Relaxed structures: CO2

The outermost plane of O on both faces of a (0001) film of CO2 was replaced by S or Se. The film has 15 atoms in its cell. They relaxed, at the in-plane lattice that an earlier step gave it.

A (0001) film of CO2, about 8 Å thick, relaxed in PBEsol (VASP):
15
Lattice="4.0221 0 0 -2.0111 3.4833 0 0 0 20.002" pbc="T T F"
O 2.64 0.729 6.192
C 3.065 1.338 7.121
O 0.387 1.405 7.357
O 2.393 2.107 8.044
C 1.087 1.862 8.465
O 0.647 3.124 8.9
O 0.996 0.997 9.561
C 1.863 0 10.001
O -1.015 2.486 10.441
O 2.658 0.36 11.102
C -0.924 1.621 11.537
O 0.382 1.377 11.958
O 2.398 2.078 12.645
C 1.054 2.145 12.881
O 0.629 2.754 13.81

A (0001) film of CO2, about 8 Å thick, with S for the outermost O, relaxed in PBEsol (VASP):
15
Lattice="4.0221 0 0 -2.0111 3.4833 0 0 0 20.593" pbc="T T F"
S 2.616 1.051 5.858
C 3.081 1.504 7.319
O 0.375 1.377 7.678
O 2.396 2.097 8.343
C 1.085 1.865 8.767
O 0.649 3.128 9.186
O 1.011 1.007 9.87
C 1.871 0 10.296
O -1 2.477 10.723
O 2.66 0.355 11.407
C -0.926 1.618 11.826
O 0.384 1.386 12.25
O 2.386 2.106 12.915
C 1.069 1.979 13.274
S 0.605 2.433 14.735

A (0001) film of CO2, about 8 Å thick, with Se for the outermost O, relaxed in PBEsol (VASP):
15
Lattice="4.0221 0 0 -2.0111 3.4833 0 0 0 20.593" pbc="T T F"
Se 2.604 1.172 5.668
C 3.092 1.554 7.313
O 0.374 1.371 7.679
O 2.397 2.1 8.348
C 1.086 1.866 8.768
O 0.646 3.129 9.184
O 1.012 1.008 9.871
C 1.87 0 10.296
O -0.999 2.475 10.722
O 2.657 0.354 11.409
C -0.925 1.617 11.825
O 0.386 1.383 12.245
O 2.385 2.112 12.914
C 1.081 1.929 13.28
Se 0.593 2.311 14.925
